Relaxed structures: MgZnSn2As4

The Mg and Sn atoms of MgZnSn2As4 were arranged in different patterns on the sites that they share. All patterns used one cell of 16 atoms with 6 of these sites, and the atoms and the lattice relaxed.

MgZnSn2As4 (C2), relaxed in r2SCAN (VASP):
{"group": "C2", "cell": {"a": 8.436, "b": 11.885, "c": 5.966, "beta": 134.98}, "sites": [["As", "4c", 0.238, 0.1287, 0.9793], ["As", "4c", 0.2409, 0.3714, 0.503], ["Mg", "2a", 0, 0.9999, 0], ["Sn", "2a", 0, 0.5001, 0], ["Sn", "2b", 0, 0.7501, 0.5], ["Zn", "2b", 0, 0.2497, 0.5]]}

MgZnSn2As4 (C2), relaxed in PBEsol (VASP):
{"group": "C2", "cell": {"a": 8.415, "b": 11.87, "c": 5.953, "beta": 134.96}, "sites": [["As", "4c", 0.2366, 0.1292, 0.9768], ["As", "4c", 0.2398, 0.3709, 0.5032], ["Mg", "2a", 0, 0.9998, 0], ["Sn", "2a", 0, 0.5001, 0], ["Sn", "2b", 0, 0.7501, 0.5], ["Zn", "2b", 0, 0.2499, 0.5]]}

MgZnSn2As4 (Fmm2), relaxed in r2SCAN (VASP):
{"group": "Fmm2", "cell": {"a": 8.424, "b": 8.429, "c": 11.879}, "sites": [["As", "8c", 0, 0.2412, 0.6332], ["As", "8d", 0.241, 0, 0.8669], ["Mg", "4a", 0, 0, 0.2502], ["Sn", "8b", 0.25, 0.25, 0.5], ["Zn", "4a", 0, 0, 0.7496]]}

MgZnSn2As4 (Fmm2), relaxed in PBEsol (VASP):
{"group": "Fmm2", "cell": {"a": 8.428, "b": 8.437, "c": 11.809}, "sites": [["As", "8c", 0, 0.24, 0.634], ["As", "8d", 0.24, 0, 0.8661], ["Mg", "4a", 0, 0, 0.2499], ["Sn", "8b", 0.25, 0.25, 0.5], ["Zn", "4a", 0, 0, 0.7499]]}

MgZnSn2As4 (Ama2), relaxed in PBEsol (VASP):
{"group": "Ama2", "cell": {"a": 8.414, "b": 8.382, "c": 11.952}, "sites": [["As", "4b", 0.25, 0.0127, 0.877], ["As", "4b", 0.25, 0.4865, 0.8663], ["As", "8c", 0.0104, 0.2604, 0.6293], ["Mg", "4a", 0, 0, 0.9915], ["Sn", "4a", 0, 0, 0.5073], ["Sn", "4b", 0.25, 0.2663, 0.2522], ["Zn", "4b", 0.25, 0.2287, 0.7471]]}

MgZnSn2As4 (Aem2), relaxed in PBEsol (VASP):
{"group": "Aem2", "cell": {"a": 8.412, "b": 8.407, "c": 11.944}, "sites": [["As", "4c", 0.013, 0.25, 0.6308], ["As", "4c", 0.4887, 0.25, 0.6284], ["As", "8d", 0.2429, 0.0117, 0.8705], ["Mg", "4a", 0, 0, 0.0101], ["Sn", "4b", 0.5, 0, 0.4909], ["Sn", "4c", 0.2427, 0.25, 0.2488], ["Zn", "4c", 0.2464, 0.25, 0.75]]}
